Relaxed structures: Ag

Shear strain was applied to pure Ag between [1-100] and [11-20]. The strain is the decrease of the right angle between them, in hundredths of a radian. Only the atoms relaxed in the strained cells.

Ag (P63/mmc), relaxed in BEEF-vdW (VASP):
{"group": "P6_3/mmc", "cell": {"a": 2.963, "c": 9.778}, "sites": [["Ag", "2a", 0, 0, 0], ["Ag", "2c", "1/3", "2/3", 0.25]]}

Ag (P63/mmc), +1.5% shear strain between [1-100] and [11-20], relaxed in r2SCAN (VASP):
{"group": "P2_1/m", "cell": {"a": 2.872, "b": 9.572, "c": 2.891, "beta": 119.35}, "sites": [["Ag", "2a", 0, 0, 0], ["Ag", "2e", 0.3336, 0.75, 0.661]]}

Ag (P63/mmc), +1.5% shear strain between [1-100] and [11-20], relaxed in PBEsol (VASP):
{"group": "P2_1/m", "cell": {"a": 2.834, "b": 9.442, "c": 2.853, "beta": 119.35}, "sites": [["Ag", "2a", 0, 0, 0], ["Ag", "2e", 0.3337, 0.75, 0.6601]]}

Ag (P63/mmc), +1.5% shear strain between [1-100] and [11-20], relaxed in BEEF-vdW (VASP):
{"group": "P2_1/m", "cell": {"a": 2.944, "b": 9.779, "c": 2.963, "beta": 119.35}, "sites": [["Ag", "2a", 0, 0, 0], ["Ag", "2e", 0.3334, 0.75, 0.6606]]}

Ag (P63/mmc), +3% shear strain between [1-100] and [11-20], relaxed in r2SCAN (VASP):
{"group": "P2_1/m", "cell": {"a": 2.853, "b": 9.572, "c": 2.891, "beta": 118.71}, "sites": [["Ag", "2a", 0, 0, 0], ["Ag", "2e", 0.334, 0.75, 0.6552]]}

Ag (P63/mmc), +3% shear strain between [1-100] and [11-20], relaxed in PBEsol (VASP):
{"group": "P2_1/m", "cell": {"a": 2.816, "b": 9.442, "c": 2.853, "beta": 118.71}, "sites": [["Ag", "2a", 0, 0, 0], ["Ag", "2e", 0.3337, 0.75, 0.6542]]}

Ag (P63/mmc), +3% shear strain between [1-100] and [11-20], relaxed in BEEF-vdW (VASP):
{"group": "P2_1/m", "cell": {"a": 2.925, "b": 9.779, "c": 2.964, "beta": 118.71}, "sites": [["Ag", "2a", 0, 0, 0], ["Ag", "2e", 0.3338, 0.75, 0.6545]]}

Ag (P63/mmc), +4.5% shear strain between [1-100] and [11-20], relaxed in r2SCAN (VASP):
{"group": "P2_1/m", "cell": {"a": 2.835, "b": 9.572, "c": 2.891, "beta": 118.05}, "sites": [["Ag", "2a", 0, 0, 0], ["Ag", "2e", 0.3348, 0.75, 0.6482]]}

Ag (P63/mmc), +4.5% shear strain between [1-100] and [11-20], relaxed in PBEsol (VASP):
{"group": "P2_1/m", "cell": {"a": 2.797, "b": 9.442, "c": 2.853, "beta": 118.05}, "sites": [["Ag", "2a", 0, 0, 0], ["Ag", "2e", 0.3344, 0.75, 0.649]]}

Ag (P63/mmc), +4.5% shear strain between [1-100] and [11-20], relaxed in BEEF-vdW (VASP):
{"group": "P2_1/m", "cell": {"a": 2.906, "b": 9.779, "c": 2.964, "beta": 118.05}, "sites": [["Ag", "2a", 0, 0, 0], ["Ag", "2e", 0.3349, 0.75, 0.6478]]}
